Relaxed structures: La4Y2O9

One point defect at a time was put into La4Y2O9: O vacancy (site 5 of 5); Y vacancy. The perfect cell has 30 atoms. Its lattice was held, and the atoms relaxed.

La4Y2O9 (P-1), relaxed in PBEsol (VASP):
{"group": "P-1", "cell": {"a": 3.854, "b": 7.04, "c": 8.927, "alpha": 102.83, "beta": 90.0, "gamma": 105.88}, "sites": [["La", "2i", 0.3164, 0.6329, 0.8673], ["La", "2i", 0.3604, 0.7207, 0.4816], ["O", "1d", 0.5, 0, 0], ["O", "2i", 0.15, 0.2998, 0.3181], ["O", "2i", 0.1632, 0.3265, 0.6656], ["O", "2i", 0.17, 0.3399, 0.9799], ["O", "2i", 0.4861, 0.972, 0.333], ["Y", "2i", 0.0327, 0.0656, 0.7971]]}

A neutral O vacancy (site 5 of 5) in La4Y2O9 (P-1), 30-atom cell, relaxed in PBEsol (VASP):
{"group": "P-1", "cell": {"a": 7.04, "b": 7.707, "c": 9.724, "alpha": 66.65, "beta": 71.8, "gamma": 74.12}, "sites": [["La", "2i", 0.278, 0.6882, 0.4864], ["La", "2i", 0.2822, 0.1885, 0.48], ["La", "2i", 0.3652, 0.9747, 0.8678], ["La", "2i", 0.3786, 0.4732, 0.8641], ["O", "1a", 0, 0, 0], ["O", "2i", 0.0264, 0.8256, 0.3379], ["O", "2i", 0.0312, 0.3266, 0.3288], ["O", "2i", 0.2991, 0.334, 0.6816], ["O", "2i", 0.3035, 0.8342, 0.6808], ["O", "2i", 0.3264, 0.5025, 0.3365], ["O", "2i", 0.3303, 0.9976, 0.3348], ["O", "2i", 0.3359, 0.6518, 0.021], ["O", "2i", 0.3423, 0.1577, 0.0198], ["Y", "2i", 0.0627, 0.6348, 0.2069], ["Y", "2i", 0.068, 0.1266, 0.205]]}

A neutral Y vacancy in La4Y2O9 (P-1), 30-atom cell, spin-polarized, relaxed in PBEsol (VASP):
29
Lattice="-6.7707 1.9268 0.0391 0 7.7071 0 2.0106 3.8535 -8.698" pbc="T T T"
O -0.231 7.77 -8.487
O -0.437 11.689 -8.545
O 1.85 5.729 -8.265
La -2.595 11.661 -7.613
La -2.549 7.763 -7.545
Y 1.127 3.875 -6.977
Y 1.113 7.484 -6.815
O -3.462 5.71 -6.043
O 1.074 9.549 -5.921
O -0.996 3.816 -5.825
O -0.953 7.582 -5.76
O -3.469 9.505 -5.831
O 1.116 5.655 -5.631
La -0.885 9.574 -4.579
La -0.887 5.673 -4.381
La -4.015 3.737 -4.223
La -3.953 7.629 -4.055
O -3.11 5.645 -3.175
O -5.952 3.724 -3.016
O -1.753 3.844 -2.892
O -5.898 7.765 -2.881
O -3.817 9.571 -2.872
O -1.341 7.802 -2.667
Y -5.878 9.607 -1.764
La -2.106 2.029 -1.166
La -2.11 5.855 -1.03
O -4.318 2.055 -0.203
O -4.267 5.853 -0.028
O -0.014 6.452 -0.005
